Relaxed structures: ZnTe

Shear strain was applied to ZnTe between [11-20] and [0001]. The strain is the decrease of the right angle between them, in hundredths of a radian. Only the atoms relaxed in the strained cells.

ZnTe (P63mc), relaxed in MS0 (VASP):
{"group": "P6_3mc", "cell": {"a": 4.301, "c": 7.094}, "sites": [["Te", "2b", "1/3", "2/3", 0.3783], ["Zn", "2b", "1/3", "2/3", 0.0067]]}

ZnTe (P63mc), relaxed in MS2 (VASP):
{"group": "P6_3mc", "cell": {"a": 4.271, "c": 7.064}, "sites": [["Te", "2b", "1/3", "2/3", 0.3788], ["Zn", "2b", "1/3", "2/3", 0.0062]]}

ZnTe (P63mc), relaxed in AM05 (SIESTA):
{"group": "P6_3mc", "cell": {"a": 4.354, "c": 7.138}, "sites": [["Te", "2b", "1/3", "2/3", 0.3798], ["Zn", "2b", "1/3", "2/3", 0.0052]]}

ZnTe (P63mc), +1.2% shear strain between [11-20] and [0001], relaxed in r2SCAN (VASP):
{"group": "Cc", "cell": {"a": 4.313, "b": 7.47, "c": 7.096, "beta": 90.69}, "sites": [["Te", "4a", 0.0008, 0.3336, 0.6207], ["Zn", "4a", 0.4992, 0.167, 0.4943]]}

ZnTe (P63mc), +1.2% shear strain between [11-20] and [0001], relaxed in PBEsol (Quantum ESPRESSO):
{"group": "Cc", "cell": {"a": 4.279, "b": 7.412, "c": 7.045, "beta": 90.69}, "sites": [["Te", "4a", 0.0009, 0.3334, 0.6207], ["Zn", "4a", 0.4991, 0.1667, 0.4943]]}

ZnTe (P63mc), +1.2% shear strain between [11-20] and [0001], relaxed in WC (GPAW):
{"group": "Cc", "cell": {"a": 4.271, "b": 7.398, "c": 7.032, "beta": 90.69}, "sites": [["Te", "4a", 0.0009, 0.3333, 0.6207], ["Zn", "4a", 0.4991, 0.1666, 0.4943]]}

ZnTe (P63mc), +1.2% shear strain between [11-20] and [0001], relaxed in MS0 (VASP):
{"group": "Cc", "cell": {"a": 4.301, "b": 7.449, "c": 7.094, "beta": 90.69}, "sites": [["Te", "4a", 0.0019, 0.3347, 0.6212], ["Zn", "4a", 0.4981, 0.1685, 0.4938]]}

ZnTe (P63mc), +1.2% shear strain between [11-20] and [0001], relaxed in AM05 (SIESTA):
{"group": "Cc", "cell": {"a": 4.354, "b": 7.541, "c": 7.137, "beta": 90.69}, "sites": [["Te", "4a", 0.0009, 0.3335, 0.6202], ["Zn", "4a", 0.4991, 0.1669, 0.4948]]}

ZnTe (P63mc), +2.4% shear strain between [11-20] and [0001], relaxed in r2SCAN (VASP):
{"group": "Cc", "cell": {"a": 4.313, "b": 7.47, "c": 7.096, "beta": 91.38}, "sites": [["Te", "4a", 0.0016, 0.3336, 0.6206], ["Zn", "4a", 0.4984, 0.1669, 0.4944]]}

ZnTe (P63mc), +2.4% shear strain between [11-20] and [0001], relaxed in PBEsol (Quantum ESPRESSO):
{"group": "Cc", "cell": {"a": 4.28, "b": 7.412, "c": 7.046, "beta": 91.38}, "sites": [["Te", "4a", 0.0019, 0.3335, 0.6208], ["Zn", "4a", 0.4981, 0.1668, 0.4942]]}

ZnTe (P63mc), +2.4% shear strain between [11-20] and [0001], relaxed in WC (GPAW):
{"group": "Cc", "cell": {"a": 4.271, "b": 7.398, "c": 7.033, "beta": 91.38}, "sites": [["Te", "4a", 0.0019, 0.3337, 0.6208], ["Zn", "4a", 0.4981, 0.167, 0.4942]]}

ZnTe (P63mc), +2.4% shear strain between [11-20] and [0001], relaxed in MS0 (VASP):
{"group": "Cc", "cell": {"a": 4.301, "b": 7.449, "c": 7.095, "beta": 91.38}, "sites": [["Te", "4a", 0.0029, 0.335, 0.6212], ["Zn", "4a", 0.4971, 0.1687, 0.4938]]}

ZnTe (P63mc), +2.4% shear strain between [11-20] and [0001], relaxed in MS2 (VASP):
{"group": "Cc", "cell": {"a": 4.27, "b": 7.396, "c": 7.067, "beta": 91.38}, "sites": [["Te", "4a", 0.0022, 0.3331, 0.6215], ["Zn", "4a", 0.4978, 0.1662, 0.4935]]}

ZnTe (P63mc), +2.4% shear strain between [11-20] and [0001], relaxed in AM05 (SIESTA):
{"group": "Cc", "cell": {"a": 4.354, "b": 7.541, "c": 7.137, "beta": 91.38}, "sites": [["Te", "4a", 0.0018, 0.3337, 0.6202], ["Zn", "4a", 0.4982, 0.167, 0.4948]]}

ZnTe (P63mc), +3.6% shear strain between [11-20] and [0001], relaxed in r2SCAN (VASP):
{"group": "Cc", "cell": {"a": 4.314, "b": 7.47, "c": 7.097, "beta": 92.06}, "sites": [["Te", "4a", 0.0024, 0.3338, 0.6207], ["Zn", "4a", 0.4976, 0.1671, 0.4943]]}

ZnTe (P63mc), +3.6% shear strain between [11-20] and [0001], relaxed in PBEsol (Quantum ESPRESSO):
{"group": "Cc", "cell": {"a": 4.28, "b": 7.412, "c": 7.046, "beta": 92.06}, "sites": [["Te", "4a", 0.0028, 0.3337, 0.6208], ["Zn", "4a", 0.4972, 0.1669, 0.4942]]}

ZnTe (P63mc), +3.6% shear strain between [11-20] and [0001], relaxed in WC (GPAW):
{"group": "Cc", "cell": {"a": 4.272, "b": 7.398, "c": 7.033, "beta": 92.06}, "sites": [["Te", "4a", 0.0029, 0.3339, 0.6208], ["Zn", "4a", 0.4971, 0.1672, 0.4942]]}

ZnTe (P63mc), +3.6% shear strain between [11-20] and [0001], relaxed in MS0 (VASP):
{"group": "Cc", "cell": {"a": 4.301, "b": 7.449, "c": 7.095, "beta": 92.06}, "sites": [["Te", "4a", 0.0034, 0.3349, 0.6214], ["Zn", "4a", 0.4966, 0.1685, 0.4936]]}

ZnTe (P63mc), +3.6% shear strain between [11-20] and [0001], relaxed in MS2 (VASP):
{"group": "Cc", "cell": {"a": 4.271, "b": 7.396, "c": 7.067, "beta": 92.06}, "sites": [["Te", "4a", 0.0027, 0.3326, 0.6214], ["Zn", "4a", 0.4973, 0.1657, 0.4936]]}

ZnTe (P63mc), +3.6% shear strain between [11-20] and [0001], relaxed in AM05 (SIESTA):
{"group": "Cc", "cell": {"a": 4.355, "b": 7.541, "c": 7.138, "beta": 92.06}, "sites": [["Te", "4a", 0.0027, 0.3338, 0.6202], ["Zn", "4a", 0.4973, 0.1671, 0.4948]]}
